Relaxed structures: Sn2Ge5

One point defect at a time was put into Sn2Ge5: Sn vacancy (next to 3 Ge and 1 Sn); Ge-on-Sn antisite (next to 3 Ge and 1 Sn); Sn vacancy (next to 2 Ge and 2 Sn). The perfect cell has 28 atoms. Its lattice was held, and the atoms relaxed.

Sn2Ge5 (P-1), relaxed in r2SCAN:
{"group": "P-1", "cell": {"a": 4.188, "b": 5.943, "c": 15.132, "alpha": 101.3, "beta": 97.95, "gamma": 90.0}, "sites": [["Ge", "2i", 0.0369, 0.1376, 0.0739], ["Ge", "2i", 0.107, 0.974, 0.2138], ["Ge", "2i", 0.1713, 0.3076, 0.3429], ["Ge", "2i", 0.3253, 0.4569, 0.6505], ["Ge", "2i", 0.3893, 0.2537, 0.7786], ["Sn", "2i", 0.2482, 0.1504, 0.4964], ["Sn", "2i", 0.4607, 0.595, 0.9214]]}

Sn2Ge5 (P-1), relaxed in PBEsol:
{"group": "P-1", "cell": {"a": 4.177, "b": 5.939, "c": 15.111, "alpha": 101.31, "beta": 97.95, "gamma": 90.0}, "sites": [["Ge", "2i", 0.0369, 0.137, 0.0739], ["Ge", "2i", 0.107, 0.9739, 0.2137], ["Ge", "2i", 0.1712, 0.3081, 0.3426], ["Ge", "2i", 0.3251, 0.4568, 0.6503], ["Ge", "2i", 0.3891, 0.2529, 0.7781], ["Sn", "2i", 0.248, 0.1509, 0.496], ["Sn", "2i", 0.4606, 0.5934, 0.9211]]}

A neutral Sn vacancy (next to 3 Ge and 1 Sn) in Sn2Ge5 (P-1), 28-atom cell, relaxed in r2SCAN:
27
Lattice="-1.1758 -4.1881 5.8252 1.1758 -4.1881 -5.8252 14.9863 2.0941 -0.001" pbc="T T T"
Ge 1.868 -3.99 -4.834
Ge 5.82 -4.176 -3.969
Ge 10.399 -4.186 -3.191
Sn 15.528 0 -2.895
Ge 5.429 -2.085 -2.586
Sn 14.256 -4.188 -2.305
Ge 10.168 -2.086 -1.806
Ge 3.482 -6.284 -1.409
Ge 3.108 -2.088 -1.406
Sn 7.722 -6.299 -0.903
Sn 7.574 -2.08 -0.909
Ge 14.183 -1.896 -0.949
Ge 3.034 -4.243 -0.018
Ge 3 0.062 -0.016
Ge 11.891 -6.344 0.056
Ge 11.856 -2.039 0.057
Sn 7.317 -4.203 0.948
Sn 7.169 0.016 0.943
Ge 0.707 -4.385 0.988
Ge 11.783 -4.194 1.446
Ge 11.409 0.002 1.449
Ge 4.722 -4.195 1.846
Sn 0.635 -2.095 2.345
Ge 9.461 -4.197 2.625
Ge 4.492 -2.096 3.231
Ge 9.071 -2.105 4.009
Ge 13.023 -2.293 4.875

A neutral Sn vacancy (next to 3 Ge and 1 Sn) in Sn2Ge5 (P-1), 28-atom cell, relaxed in PBEsol:
27
Lattice="-1.175 -4.1773 5.8213 1.175 -4.1773 -5.8213 14.9655 2.0887 -0.0032" pbc="T T T"
Ge 1.855 -3.945 -4.822
Ge 5.801 -4.165 -3.969
Ge 10.394 -4.175 -3.188
Sn 15.508 0 -2.897
Ge 5.404 -2.077 -2.589
Sn 14.236 -4.177 -2.285
Ge 10.156 -2.083 -1.8
Ge 3.464 -6.267 -1.41
Ge 3.086 -2.08 -1.42
Ge 14.17 -1.856 -0.96
Sn 7.716 -6.284 -0.915
Sn 7.558 -2.073 -0.923
Ge 3.018 -4.225 -0.023
Ge 2.981 0.059 -0.021
Ge 11.889 -6.325 0.059
Ge 11.852 -2.041 0.061
Ge 0.699 -4.407 0.996
Sn 7.312 -4.193 0.961
Sn 7.154 0.018 0.953
Ge 11.406 0.001 1.448
Ge 11.785 -4.186 1.458
Ge 4.714 -4.183 1.838
Sn 0.634 -2.089 2.323
Ge 9.466 -4.189 2.627
Ge 4.476 -2.091 3.226
Ge 9.069 -2.101 4.007
Ge 13.014 -2.323 4.858

A neutral Ge-on-Sn antisite (next to 3 Ge and 1 Sn) in Sn2Ge5 (P-1), 28-atom cell, relaxed in r2SCAN:
28
Lattice="-1.1758 -4.1881 5.8252 1.1758 -4.1881 -5.8252 14.9863 2.0941 -0.001" pbc="T T T"
Ge 2.107 -4.099 -4.937
Ge 5.936 -4.197 -4.055
Ge 10.388 -4.189 -3.17
Ge 5.708 -2.094 -2.687
Sn 14.283 -4.188 -2.351
Sn 14.425 0.001 -2.365
Ge 10.192 -2.095 -1.795
Ge 3.492 -2.093 -1.56
Ge 3.609 -6.283 -1.474
Sn 7.728 -6.284 -0.885
Sn 7.682 -2.092 -0.9
Ge 14.073 -2.096 -0.788
Ge 3.199 -4.193 -0.16
Ge 3.192 0.003 -0.161
Ge 11.776 -6.287 0.146
Ge 11.762 -2.088 0.142
Ge 0.932 -4.276 0.887
Sn 7.285 -4.188 0.875
Sn 7.254 0 0.871
Ge 11.44 -4.189 1.497
Ge 11.375 0 1.477
Ge 4.778 -4.179 1.77
Ge 0.701 -6.282 2.354
Sn 0.698 -2.094 2.367
Ge 9.254 -4.187 2.66
Ge 4.591 -2.095 3.159
Ge 9.044 -2.094 4.033
Ge 12.904 -2.092 5.038

A neutral Ge-on-Sn antisite (next to 3 Ge and 1 Sn) in Sn2Ge5 (P-1), 28-atom cell, relaxed in PBEsol:
28
Lattice="-1.175 -4.1773 5.8213 1.175 -4.1773 -5.8213 14.9655 2.0887 -0.0032" pbc="T T T"
Ge 2.106 -4.087 -4.934
Ge 5.921 -4.187 -4.051
Ge 10.372 -4.178 -3.168
Ge 5.698 -2.088 -2.686
Sn 14.262 -4.178 -2.358
Sn 14.406 0 -2.372
Ge 10.182 -2.088 -1.796
Ge 3.487 -2.088 -1.555
Ge 3.606 -6.267 -1.469
Sn 7.724 -6.269 -0.891
Sn 7.676 -2.086 -0.908
Ge 14.054 -2.09 -0.788
Ge 3.192 -4.179 -0.162
Ge 3.184 0.001 -0.163
Ge 11.763 -6.27 0.146
Ge 11.748 -2.084 0.14
Ge 0.932 -4.266 0.885
Sn 7.27 -4.176 0.88
Sn 7.237 -0.001 0.877
Ge 11.425 -4.177 1.492
Ge 11.357 0 1.47
Ge 4.766 -4.168 1.768
Ge 0.701 -6.265 2.357
Sn 0.699 -2.088 2.368
Ge 9.242 -4.177 2.656
Ge 4.585 -2.09 3.157
Ge 9.038 -2.089 4.028
Ge 12.886 -2.088 5.035

A neutral Sn vacancy (next to 2 Ge and 2 Sn) in Sn2Ge5 (P-1), 28-atom cell, relaxed in r2SCAN:
27
Lattice="-1.1758 -4.1881 5.8252 1.1758 -4.1881 -5.8252 14.9863 2.0941 -0.001" pbc="T T T"
Ge 2.155 -4.201 -5.01
Ge 6.077 -4.211 -4.003
Ge 10.27 -4.193 -3.176
Ge 6.121 -2.109 -2.544
Sn 14.249 -4.195 -2.364
Sn 14.309 0.011 -2.369
Ge 9.772 -2.077 -1.816
Ge 3.801 -2.1 -1.469
Ge 3.639 -6.288 -1.449
Sn 7.701 -6.285 -0.78
Ge 13.959 -2.089 -0.8
Ge 3.277 -4.186 -0.115
Ge 3.296 -0.015 -0.112
Ge 11.573 -2.082 0.062
Ge 11.717 -6.279 0.168
Sn 7.304 -3.728 0.672
Sn 7.312 -0.46 0.681
Ge 0.933 -4.181 0.789
Ge 11.333 -4.168 1.489
Ge 11.299 -0.004 1.491
Ge 4.893 -4.186 1.825
Sn 0.79 -6.279 2.395
Sn 0.696 -2.103 2.399
Ge 9.114 -4.162 2.639
Ge 4.624 -2.104 3.177
Ge 9.002 -2.087 4.029
Ge 12.859 -2.095 5.06

A neutral Sn vacancy (next to 2 Ge and 2 Sn) in Sn2Ge5 (P-1), 28-atom cell, relaxed in PBEsol:
27
Lattice="-1.175 -4.1773 5.8213 1.175 -4.1773 -5.8213 14.9655 2.0887 -0.0032" pbc="T T T"
Ge 2.166 -4.188 -5.007
Ge 6.11 -4.18 -3.991
Ge 10.207 -4.165 -3.187
Ge 6.257 -2.104 -2.465
Sn 14.216 -4.18 -2.372
Sn 14.297 0.009 -2.375
Ge 9.622 -2.071 -1.803
Ge 3.869 -2.096 -1.455
Ge 3.652 -6.271 -1.444
Sn 7.694 -6.27 -0.783
Ge 13.899 -2.082 -0.79
Ge 3.285 -4.174 -0.103
Ge 3.321 -0.015 -0.101
Ge 11.49 -2.075 0.054
Ge 11.689 -6.26 0.159
Sn 7.295 -3.7 0.62
Sn 7.31 -0.493 0.613
Ge 0.92 -4.174 0.784
Ge 11.293 -4.161 1.491
Ge 11.249 0.004 1.487
Ge 4.913 -4.198 1.834
Sn 0.823 -6.265 2.421
Sn 0.696 -2.097 2.407
Ge 9.062 -4.167 2.63
Ge 4.634 -2.098 3.153
Ge 8.985 -2.079 4
Ge 12.841 -2.089 5.06
